Relaxed structures: BaCd2As2

Films of BaCd2As2 with (10-11) faces were cut to different thicknesses. Each has the bulk's composition, and bare surfaces. Indices refer to the conventional cell of the ordered crystal (P-3m1). The in-plane lattice was held at the bulk's, and all atoms relaxed.

BaCd2As2 (P-3m1), relaxed in PBE (GPAW):
{"group": "P-3m1", "cell": {"a": 4.584, "c": 7.763}, "sites": [["As", "2d", "1/3", "2/3", 0.7366], ["Ba", "1a", 0, 0, 0], ["Cd", "2d", "1/3", "2/3", 0.3701]]}

The (10-11) surface of BaCd2As2 (P-3m1), 3.5 Å film, relaxed in PBE (GPAW):
5
Lattice="9.0155 0.0037 0 -1.1671 4.4327 0 0 0 15.0958" pbc="T T F"
Cd 1.183 2.681 6.878
As 0.544 0.143 7.48
Ba 6.678 1.758 7.548
As 3.797 3.37 7.616
Cd 3.159 0.832 8.218

The (10-11) surface of BaCd2As2 (P-3m1), 7.1 Å film, relaxed in PBE (GPAW):
10
Lattice="9.0155 0.0037 0 -1.1671 4.4327 0 0 0 18.6273" pbc="T T F"
As 0.56 0.148 7.107
Cd 1.325 2.719 7.123
Ba 6.671 1.756 7.432
As 3.798 3.37 7.882
Cd 3.21 0.845 8.861
Cd 7.81 4.426 9.766
As 7.221 1.901 10.745
Ba 4.349 3.515 11.195
As 2.611 0.687 11.52
Cd 0.68 2.549 11.504

The (10-11) surface of BaCd2As2 (P-3m1), 10.6 Å film, relaxed in PBE (GPAW):
15
Lattice="9.0155 0.0037 0 -1.1671 4.4327 0 0 0 22.1588" pbc="T T F"
Cd 1.297 2.712 7.078
As 0.547 0.144 7.235
Ba 6.698 1.764 7.504
As 3.787 3.367 7.73
Cd 3.213 0.846 8.727
Cd 0.165 0.044 9.977
As 7.283 1.918 10.759
Ba 4.341 3.513 11.079
As 2.566 0.676 11.4
Cd 0.669 2.546 12.182
Cd 6.637 1.747 13.431
As 4.896 3.659 14.429
Ba 3.151 0.83 14.655
As 0.287 2.446 14.923
Cd 7.386 4.315 15.081
